Relaxed structures: In3GaN4

Biaxial strain was applied to In3GaN4 in the (010) plane. Positive strain is tensile. Indices refer to the conventional cell of the ordered crystal (Pm). The atoms and the rest of the lattice relaxed, so that the only stress is the imposed one.

In3GaN4 (Pm), relaxed in PBEsol (VASP):
{"group": "Pm", "cell": {"a": 8.169, "b": 3.436, "c": 8.212, "beta": 93.99}, "sites": [["Ga", "1a", 0.4083, 0, 0.576], ["Ga", "1b", 0.0873, 0.5, 0.4229], ["In", "1a", 0.33, 0, 0.1759], ["In", "1a", 0.8314, 0, 0.6615], ["In", "1a", 0.9213, 0, 0.0917], ["In", "1b", 0.1699, 0.5, 0.8234], ["In", "1b", 0.5783, 0.5, 0.907], ["In", "1b", 0.6669, 0.5, 0.3383], ["N", "1a", 0.1471, 0, 0.9746], ["N", "1a", 0.2182, 0, 0.4099], ["N", "1a", 0.6222, 0, 0.4844], ["N", "1a", 0.7329, 0, 0.8962], ["N", "1b", 0.3959, 0.5, 0.7012], ["N", "1b", 0.4789, 0.5, 0.142], ["N", "1b", 0.91, 0.5, 0.2482], ["N", "1b", 0.9814, 0.5, 0.6268]]}

In3GaN4 (Pm), -1% biaxial strain in the (010) plane, relaxed in PBEsol (VASP):
{"group": "Pm", "cell": {"a": 8.087, "b": 3.467, "c": 8.129, "beta": 93.99}, "sites": [["Ga", "1a", 0.4082, 0, 0.5763], ["Ga", "1b", 0.0879, 0.5, 0.423], ["In", "1a", 0.3311, 0, 0.1763], ["In", "1a", 0.8325, 0, 0.6617], ["In", "1a", 0.9213, 0, 0.0927], ["In", "1b", 0.1703, 0.5, 0.8245], ["In", "1b", 0.579, 0.5, 0.9067], ["In", "1b", 0.6672, 0.5, 0.3394], ["N", "1a", 0.1476, 0, 0.9731], ["N", "1a", 0.2166, 0, 0.4106], ["N", "1a", 0.6225, 0, 0.483], ["N", "1a", 0.7313, 0, 0.8968], ["N", "1b", 0.3964, 0.5, 0.6994], ["N", "1b", 0.4775, 0.5, 0.1424], ["N", "1b", 0.9106, 0.5, 0.2468], ["N", "1b", 0.9799, 0.5, 0.6272]]}

In3GaN4 (Pm), +1% biaxial strain in the (010) plane, relaxed in PBEsol (VASP):
{"group": "Pm", "cell": {"a": 8.25, "b": 3.408, "c": 8.294, "beta": 93.99}, "sites": [["Ga", "1a", 0.4085, 0, 0.5757], ["Ga", "1b", 0.0868, 0.5, 0.4228], ["In", "1a", 0.3291, 0, 0.1756], ["In", "1a", 0.8304, 0, 0.6613], ["In", "1a", 0.9213, 0, 0.0908], ["In", "1b", 0.1695, 0.5, 0.8224], ["In", "1b", 0.5777, 0.5, 0.9072], ["In", "1b", 0.6667, 0.5, 0.3373], ["N", "1a", 0.1467, 0, 0.9759], ["N", "1a", 0.2195, 0, 0.4094], ["N", "1a", 0.6219, 0, 0.4856], ["N", "1a", 0.7342, 0, 0.8956], ["N", "1b", 0.3954, 0.5, 0.7028], ["N", "1b", 0.4802, 0.5, 0.1417], ["N", "1b", 0.9094, 0.5, 0.2494], ["N", "1b", 0.9827, 0.5, 0.6264]]}

In3GaN4 (Pm), +2% biaxial strain in the (010) plane, relaxed in PBEsol (VASP):
{"group": "Pm", "cell": {"a": 8.332, "b": 3.383, "c": 8.376, "beta": 93.99}, "sites": [["Ga", "1a", 0.4087, 0, 0.5756], ["Ga", "1b", 0.0863, 0.5, 0.4228], ["In", "1a", 0.3282, 0, 0.1752], ["In", "1a", 0.8296, 0, 0.6611], ["In", "1a", 0.9213, 0, 0.0901], ["In", "1b", 0.1692, 0.5, 0.8216], ["In", "1b", 0.5772, 0.5, 0.9074], ["In", "1b", 0.6665, 0.5, 0.3365], ["N", "1a", 0.1462, 0, 0.977], ["N", "1a", 0.2207, 0, 0.4089], ["N", "1a", 0.6217, 0, 0.4867], ["N", "1a", 0.7354, 0, 0.895], ["N", "1b", 0.395, 0.5, 0.7042], ["N", "1b", 0.4813, 0.5, 0.1414], ["N", "1b", 0.9088, 0.5, 0.2505], ["N", "1b", 0.9838, 0.5, 0.6261]]}

In3GaN4 (Pm), +2% biaxial strain in the (010) plane, other dimensions held, relaxed in PBEsol (VASP):
{"group": "Pm", "cell": {"a": 8.332, "b": 3.436, "c": 8.376, "beta": 93.99}, "sites": [["Ga", "1a", 0.4087, 0, 0.5757], ["Ga", "1b", 0.0862, 0.5, 0.4229], ["In", "1a", 0.3291, 0, 0.175], ["In", "1a", 0.8306, 0, 0.6613], ["In", "1a", 0.9214, 0, 0.0909], ["In", "1b", 0.1695, 0.5, 0.8225], ["In", "1b", 0.5783, 0.5, 0.9075], ["In", "1b", 0.6661, 0.5, 0.3375], ["N", "1a", 0.1464, 0, 0.9758], ["N", "1a", 0.2198, 0, 0.4091], ["N", "1a", 0.6222, 0, 0.4857], ["N", "1a", 0.7343, 0, 0.8954], ["N", "1b", 0.3954, 0.5, 0.7034], ["N", "1b", 0.4801, 0.5, 0.1417], ["N", "1b", 0.9089, 0.5, 0.2493], ["N", "1b", 0.9827, 0.5, 0.6265]]}
